Relaxed structures: MnFePtNi

Biaxial strain was applied to MnFePtNi in the (110) plane. Positive strain is tensile. The atoms and the rest of the lattice relaxed, so that the only stress is the imposed one.

MnFePtNi (P4mm), -0.8% biaxial strain in the (110) plane, spin-polarized, relaxed in PBEsol (VASP):
{"group": "Cmm2", "cell": {"a": 3.766, "b": 3.831, "c": 6.929}, "sites": [["Fe", "2a", 0, 0, 0.5186], ["Mn", "2a", 0, 0, 0.9809], ["Ni", "2b", 0, 0.5, 0.7458], ["Pt", "2b", 0, 0.5, 0.2547]]}

MnFePtNi (P4mm), -1.6% biaxial strain in the (110) plane, spin-polarized, relaxed in PBEsol (VASP):
{"group": "Cmm2", "cell": {"a": 3.736, "b": 3.865, "c": 6.873}, "sites": [["Fe", "2a", 0, 0, 0.519], ["Mn", "2a", 0, 0, 0.9806], ["Ni", "2b", 0, 0.5, 0.7459], ["Pt", "2b", 0, 0.5, 0.2546]]}

MnFePtNi (P4mm), -2.4% biaxial strain in the (110) plane, spin-polarized, relaxed in PBEsol (VASP):
{"group": "Cmm2", "cell": {"a": 3.706, "b": 3.899, "c": 6.818}, "sites": [["Fe", "2a", 0, 0, 0.5193], ["Mn", "2a", 0, 0, 0.9803], ["Ni", "2b", 0, 0.5, 0.746], ["Pt", "2b", 0, 0.5, 0.2544]]}

MnFePtNi (P4mm), -2.4% biaxial strain in the (110) plane, other dimensions held, spin-polarized, relaxed in PBEsol (VASP):
{"group": "Cmm2", "cell": {"a": 3.706, "b": 3.797, "c": 6.818}, "sites": [["Fe", "2a", 0, 0, 0.5194], ["Mn", "2a", 0, 0, 0.98], ["Ni", "2b", 0, 0.5, 0.7466], ["Pt", "2b", 0, 0.5, 0.254]]}
